Relaxed structures: ZrPd5As

In ZrPd5As, one Zr atom in 4 was replaced by Ti, Mo or Ta. All runs used one cell of 28 atoms, in which the atoms and the lattice relaxed.

ZrPd5As (P4/mmm), relaxed in PBEsol:
{"group": "P4/mmm", "cell": {"a": 4.002, "c": 6.984}, "sites": [["As", "1d", 0.5, 0.5, 0.5], ["Pd", "1c", 0.5, 0.5, 0], ["Pd", "4i", 0, 0.5, 0.2829], ["Zr", "1a", 0, 0, 0]]}

ZrPd5As (P4/mmm), relaxed in HSE06:
{"group": "P4/mmm", "cell": {"a": 4.025, "c": 7.007}, "sites": [["As", "1d", 0.5, 0.5, 0.5], ["Pd", "1c", 0.5, 0.5, 0], ["Pd", "4i", 0, 0.5, 0.2836], ["Zr", "1a", 0, 0, 0]]}

Ti substituting for Zr in ZrPd5As (P4/mmm), 1 in 4, relaxed in r2SCAN:
{"group": "I4/mmm", "cell": {"a": 8.027, "c": 14.051}, "sites": [["As", "8f", 0.25, 0.25, 0.25], ["Pd", "8h", 0.2479, 0.2479, 0], ["Pd", "16n", 0, 0.246, 0.1392], ["Pd", "16n", 0, 0.251, 0.3589], ["Ti", "2a", 0, 0, 0], ["Zr", "2b", 0, 0, 0.5], ["Zr", "4c", 0, 0.5, 0]]}

Ti substituting for Zr in ZrPd5As (P4/mmm), 1 in 4, relaxed in PBEsol:
{"group": "I4/mmm", "cell": {"a": 7.969, "c": 13.938}, "sites": [["As", "8f", 0.25, 0.25, 0.25], ["Pd", "8h", 0.2479, 0.2479, 0], ["Pd", "16n", 0, 0.2461, 0.1397], ["Pd", "16n", 0, 0.251, 0.3585], ["Ti", "2a", 0, 0, 0], ["Zr", "2b", 0, 0, 0.5], ["Zr", "4c", 0, 0.5, 0]]}

Mo substituting for Zr in ZrPd5As (P4/mmm), 1 in 4, spin-polarized, relaxed in r2SCAN:
{"group": "I4/mmm", "cell": {"a": 8.035, "c": 14.072}, "sites": [["As", "8f", 0.25, 0.25, 0.25], ["Mo", "2a", 0, 0, 0], ["Pd", "8h", 0.2499, 0.2499, 0.5], ["Pd", "16n", 0, 0.2467, 0.1401], ["Pd", "16n", 0, 0.2506, 0.3584], ["Zr", "2b", 0, 0, 0.5], ["Zr", "4c", 0, 0.5, 0]]}

Mo substituting for Zr in ZrPd5As (P4/mmm), 1 in 4, spin-polarized, relaxed in PBEsol:
{"group": "I4/mmm", "cell": {"a": 7.963, "c": 13.993}, "sites": [["As", "8f", 0.25, 0.25, 0.25], ["Mo", "2a", 0, 0, 0], ["Pd", "8h", 0.2485, 0.2485, 0], ["Pd", "16n", 0, 0.2455, 0.1399], ["Pd", "16n", 0, 0.2508, 0.3584], ["Zr", "2b", 0, 0, 0.5], ["Zr", "4c", 0, 0.5, 0]]}

Ta substituting for Zr in ZrPd5As (P4/mmm), 1 in 4, relaxed in r2SCAN:
{"group": "I4/mmm", "cell": {"a": 8.031, "c": 14.119}, "sites": [["As", "8f", 0.25, 0.25, 0.25], ["Pd", "8h", 0.247, 0.247, 0], ["Pd", "16n", 0, 0.2457, 0.139], ["Pd", "16n", 0, 0.2511, 0.3595], ["Ta", "2a", 0, 0, 0], ["Zr", "2b", 0, 0, 0.5], ["Zr", "4c", 0, 0.5, 0]]}

Ta substituting for Zr in ZrPd5As (P4/mmm), 1 in 4, relaxed in PBEsol:
{"group": "I4/mmm", "cell": {"a": 7.976, "c": 13.997}, "sites": [["As", "8f", 0.25, 0.25, 0.25], ["Pd", "8h", 0.2473, 0.2473, 0], ["Pd", "16n", 0, 0.246, 0.1395], ["Pd", "16n", 0, 0.251, 0.3591], ["Ta", "2a", 0, 0, 0], ["Zr", "2b", 0, 0, 0.5], ["Zr", "4c", 0, 0.5, 0]]}

Ta substituting for Zr in ZrPd5As (P4/mmm), 1 in 4, relaxed in HSE06:
{"group": "I4/mmm", "cell": {"a": 8.037, "c": 13.977}, "sites": [["As", "8f", 0.25, 0.25, 0.25], ["Pd", "8h", 0.2471, 0.2471, 0], ["Pd", "16n", 0, 0.2455, 0.1401], ["Pd", "16n", 0, 0.2512, 0.3584], ["Ta", "2a", 0, 0, 0], ["Zr", "2b", 0, 0, 0.5], ["Zr", "4c", 0, 0.5, 0]]}
